Relaxed structures: TlAlPAs

In TlAlPAs, every Tl atom was replaced by Sb or Bi. Each began in the structure of TlAlPAs, and the atoms and the lattice relaxed within its symmetry.

TlAlPAs (Cc), relaxed in rVV10 (VASP):
{"group": "Cc", "cell": {"a": 8.42, "b": 8.419, "c": 7.215, "beta": 125.24}, "sites": [["Al", "4a", 0.006, 0.3836, 0.7497], ["As", "4a", 0.1448, 0.145, 0.0003], ["P", "4a", 0.1058, 0.394, 0.4997], ["Tl", "4a", 0.4934, 0.3711, 0.7503]]}

TlAlPAs (Cc), relaxed in SOGGA11-X (VASP):
{"group": "Cc", "cell": {"a": 8.289, "b": 8.289, "c": 7.13, "beta": 125.21}, "sites": [["Al", "4a", 0.0049, 0.3815, 0.7499], ["As", "4a", 0.142, 0.142, 0.0002], ["P", "4a", 0.1087, 0.3912, 0.4998], ["Tl", "4a", 0.4945, 0.3715, 0.7501]]}

TlAlPAs (Cc), relaxed in LDA (CP2K):
{"group": "Cc", "cell": {"a": 8.191, "b": 8.19, "c": 7.052, "beta": 125.14}, "sites": [["Al", "4a", 0.0051, 0.3818, 0.7499], ["As", "4a", 0.1427, 0.1425, 0.0001], ["P", "4a", 0.1081, 0.3922, 0.4999], ["Tl", "4a", 0.494, 0.3708, 0.7501]]}

SbAlPAs (Cc), relaxed in LDA (CP2K):
{"group": "Cc", "cell": {"a": 8.826, "b": 7.758, "c": 6.696, "beta": 130.42}, "sites": [["Al", "4a", 0.4897, 0.1194, 0.2613], ["As", "4a", 0.1761, 0.1327, 0.7873], ["P", "4a", 0.1287, 0.3806, 0.2117], ["Sb", "4a", 0.4554, 0.3711, 0.7397]]}

BiAlPAs (Cc), relaxed in rVV10 (VASP):
{"group": "Cc", "cell": {"a": 8.118, "b": 10.132, "c": 6.499, "beta": 127.92}, "sites": [["Al", "4a", 0.0111, 0.3839, 0.7617], ["As", "4a", 0.1253, 0.1555, 0.9637], ["Bi", "4a", 0.0192, 0.1268, 0.3043], ["P", "4a", 0.0945, 0.4049, 0.4702]]}

BiAlPAs (Cc), relaxed in r2SCAN (our DFT code):
{"group": "Cc", "cell": {"a": 7.975, "b": 9.978, "c": 6.447, "beta": 127.5}, "sites": [["Al", "4a", 0.0102, 0.3821, 0.7615], ["As", "4a", 0.125, 0.1554, 0.966], ["Bi", "4a", 0.0186, 0.1264, 0.3016], ["P", "4a", 0.0962, 0.4053, 0.4709]]}

BiAlPAs (Cc), relaxed in HSE06 (our DFT code):
{"group": "Cc", "cell": {"a": 7.952, "b": 9.997, "c": 6.398, "beta": 127.74}, "sites": [["Al", "4a", 0.011, 0.3824, 0.7627], ["As", "4a", 0.1231, 0.1545, 0.9642], ["Bi", "4a", 0.0194, 0.1262, 0.3037], ["P", "4a", 0.0965, 0.4041, 0.4694]]}

BiAlPAs (Cc), relaxed in SOGGA11-X (VASP):
{"group": "Cc", "cell": {"a": 7.945, "b": 9.935, "c": 6.55, "beta": 126.57}, "sites": [["Al", "4a", 0.0099, 0.3821, 0.7605], ["As", "4a", 0.1272, 0.1556, 0.9703], ["Bi", "4a", 0.0141, 0.1232, 0.2939], ["P", "4a", 0.0988, 0.4072, 0.4753]]}

BiAlPAs (Cc), relaxed in LDA (CP2K):
{"group": "Cc", "cell": {"a": 7.932, "b": 10.069, "c": 6.193, "beta": 129.61}, "sites": [["Al", "4a", 0.0125, 0.3829, 0.7664], ["As", "4a", 0.117, 0.1527, 0.9536], ["Bi", "4a", 0.0279, 0.1269, 0.317], ["P", "4a", 0.0925, 0.4015, 0.463]]}

SbAlPAs (Cc), held on the lattice of TlAlPAs, relaxed in PBEsol (our DFT code):
{"group": "Cc", "cell": {"a": 8.249, "b": 8.247, "c": 7.1, "beta": 125.15}, "sites": [["Al", "4a", 0.4977, 0.1314, 0.2519], ["As", "4a", 0.1301, 0.1076, 0.9674], ["P", "4a", 0.1335, 0.4438, 0.554], ["Sb", "4a", 0.4887, 0.3233, 0.7268]]}

SbAlPAs (Cc), held on the lattice of TlAlPAs, relaxed in r2SCAN (our DFT code):
{"group": "Cc", "cell": {"a": 8.283, "b": 8.281, "c": 7.114, "beta": 125.21}, "sites": [["Al", "4a", 0.0001, 0.3715, 0.7532], ["As", "4a", 0.1328, 0.1123, 0.9675], ["P", "4a", 0.1319, 0.4455, 0.5547], ["Sb", "4a", 0.4852, 0.3359, 0.7246]]}

SbAlPAs (Cc), held on the lattice of TlAlPAs, relaxed in HSE06 (our DFT code):
{"group": "Cc", "cell": {"a": 8.265, "b": 8.264, "c": 7.107, "beta": 125.18}, "sites": [["Al", "4a", 0.4999, 0.1289, 0.2507], ["As", "4a", 0.1295, 0.1093, 0.9659], ["P", "4a", 0.1389, 0.4555, 0.5637], ["Sb", "4a", 0.4816, 0.3358, 0.7198]]}

SbAlPAs (Cc), held on the lattice of TlAlPAs, relaxed in LDA (CP2K):
{"group": "Cc", "cell": {"a": 8.191, "b": 8.189, "c": 7.052, "beta": 125.14}, "sites": [["Al", "4a", 0.4975, 0.1313, 0.2517], ["As", "4a", 0.1313, 0.1099, 0.9678], ["P", "4a", 0.1313, 0.4433, 0.5522], ["Sb", "4a", 0.4899, 0.3239, 0.7282]]}
